Computed properties of Pd8BiP3 (Cm)

This crystal was modelled from Pd2Sb (Cmc21) by replacing Sb by P, then replacing 25% of the P by Bi in an ordered pattern.

Method
The geometry is from r2SCAN (500 eV cutoff) under symmetry constraints. Values from the hybrid HSE06, PBEsol and the machine-learned potential PET-MAD-S 1.6 follow a separate relaxation.

Computing times, on virtual CPUs of a shared Intel Xeon server
Method | k-points | One run
r2SCAN | 9×5×9 | 2 min on 4 CPUs
PBEsol | 9×5×9 | 3.3 min on 2 CPUs
HSE06 | 9×5×9 | 2.7 min on 16 CPUs
PET-MAD-S 1.6 | n/a | under 1 s on 1 CPU
One run is the wall time to compute the 12-atom cell from scratch, at fixed geometry with those k-points, plus any analysis of its bands, orbitals and charges, which differs between methods.

The formation energy's elemental references include orthorhombic P. HSE06 tends to make a metal's bands too wide and its moments too large, so a GGA is often nearer to measurement. The density of states is a broadened average over interpolated bands, and can be 20% or more from the value at the Fermi level itself.

Properties
Property | r2SCAN | HSE06 | PBEsol | PET-MAD-S 1.6
Formation energy (eV/atom) | −0.416 | −0.555 | −0.443 | −0.398
Volume per atom (Å³) | 16.09 | 15.87 | 15.62 | 16.08
Bulk modulus (GPa) | n/a | n/a | n/a | 109
Density of states within 0.4 eV of E_F (states/eV per atom) | 0.34 | 0.25 | 0.35 | n/a

It has no band gap in r2SCAN, and the states at the Fermi level are mainly Pd d and P p. It has none in HSE06 either.

Stability
At 0 K, PET-MAD-S 1.6 finds no imaginary vibration in a supercell of 48 atoms.

Structure
The crystal is monoclinic (Cm). Its primitive cell in POSCAR format:
Pd8BiP3
1.0
3.7523 0 0
0 -0.2273 6.2599
1.8762 -8.2304 0.2942
Pd Bi P
8 1 3
Direct
0.0453 0.515 0.9094
0.9452 0.0243 0.1096
0.14 0.9031 0.72
0.8406 0.3894 0.3189
0.3198 0.9989 0.3603
0.6921 0.6235 0.6158
0.4286 0.6572 0.1427
0.5632 0.1666 0.8735
0.2009 0.3097 0.5981
0.8287 0.7633 0.3426
0.4314 0.2807 0.1372
0.5641 0.7866 0.8718